Relaxed structures: Ru3Co

Biaxial strain was applied to Ru3Co in the (0001) plane. Positive strain is tensile. The atoms and the rest of the lattice relaxed, so that the only stress is the imposed one.

Ru3Co (P-6m2), -2% biaxial strain in the (0001) plane, relaxed in PBEsol (Quantum ESPRESSO) (doubtful):
{"group": "P-6m2", "cell": {"a": 2.606, "c": 8.331}, "sites": [["Co", "1f", "2/3", "1/3", 0.5], ["Ru", "1e", "2/3", "1/3", 0], ["Ru", "2h", "1/3", "2/3", 0.2571]]}

Ru3Co (P-6m2), -1% biaxial strain in the (0001) plane, relaxed in PBEsol (Quantum ESPRESSO) (doubtful):
{"group": "P-6m2", "cell": {"a": 2.633, "c": 8.283}, "sites": [["Co", "1f", "2/3", "1/3", 0.5], ["Ru", "1e", "2/3", "1/3", 0], ["Ru", "2h", "1/3", "2/3", 0.2572]]}

Ru3Co (P-6m2), +1% biaxial strain in the (0001) plane, spin-polarized, relaxed in PBEsol (Quantum ESPRESSO) (doubtful):
{"group": "P-6m2", "cell": {"a": 2.686, "c": 8.23}, "sites": [["Co", "1f", "2/3", "1/3", 0.5], ["Ru", "1e", "2/3", "1/3", 0], ["Ru", "2h", "1/3", "2/3", 0.2554]]}

Ru3Co (P-6m2), +2% biaxial strain in the (0001) plane, relaxed in PBEsol (Quantum ESPRESSO) (doubtful):
{"group": "P-6m2", "cell": {"a": 2.713, "c": 8.138}, "sites": [["Co", "1f", "2/3", "1/3", 0.5], ["Ru", "1e", "2/3", "1/3", 0], ["Ru", "2h", "1/3", "2/3", 0.2577]]}

Ru3Co (P-6m2), +2% biaxial strain in the (0001) plane, other dimensions held, relaxed in PBEsol (Quantum ESPRESSO) (doubtful):
{"group": "P-6m2", "cell": {"a": 2.713, "c": 8.279}, "sites": [["Co", "1f", "2/3", "1/3", 0.5], ["Ru", "1e", "2/3", "1/3", 0], ["Ru", "2h", "1/3", "2/3", 0.2567]]}
